HfTiNb2Si8 (P2)

This crystal was modelled from HfTiTa2Si8 (P2; itself made from TiSi2 by substitution) by replacing Ta by Nb.

Method
We optimised the atoms and lattice with plane-wave r2SCAN in VASP, keeping the symmetry. For comparison we relaxed it with PBEsol (VASP) and the machine-learned potential SevenNet-0.

Computing times, on virtual CPUs of a shared Intel Xeon server
Method | k-points | One run
r2SCAN (VASP) | 7×4×7 | not given
PBEsol (VASP) | 7×4×7 | not given
rSCAN (Quantum ESPRESSO) | 7×4×7 | 5.2 min on 16 CPUs
SevenNet-0 | n/a | under 1 s on 1 CPU
One run is the wall time to compute the 12-atom cell from scratch, at fixed geometry with those k-points, plus any analysis of its bands, orbitals and charges, which differs between methods.

The density of states is a broadened average over interpolated bands, and can be 20% or more from the value at the Fermi level itself.

Structure
The crystal is monoclinic (P2). Its primitive cell in fractional coordinates:
a, b, c = 4.864, 8.409, 4.973 Å; α, β, γ = 90°, 119.41°, 90°
Si 0 0.1585 0
Si 0 0.8484 0
Si 0 0.9067 0.5
Si 0 0.5936 0.5
Si 0.5 0.6564 0
Si 0.5 0.3383 0
Si 0.5 0.4023 0.5
Si 0.5 0.0958 0.5
Ti 0 0.2486 0.5
Hf 0 0.4999 0
Nb 0.5 0.0015 0
Nb 0.5 0.7501 0.5

Properties
Property | Method and value
Formation energy (eV/atom) | r2SCAN gives −0.501, PBEsol gives −0.639, SevenNet-0 gives −0.557
Volume per atom (Å³) | r2SCAN gives 14.77, PBEsol gives 14.57, SevenNet-0 gives 15.09
Bulk modulus (GPa) | SevenNet-0 gives 149
Density of states within 0.4 eV of E_F (states/eV per atom) | r2SCAN gives 0.26, PBEsol gives 0.27

It has no band gap in r2SCAN, and the states at the Fermi level are mainly Nb d and Ti d.

Stability
At 0 K, SevenNet-0 finds no imaginary vibration in a supercell of 48 atoms.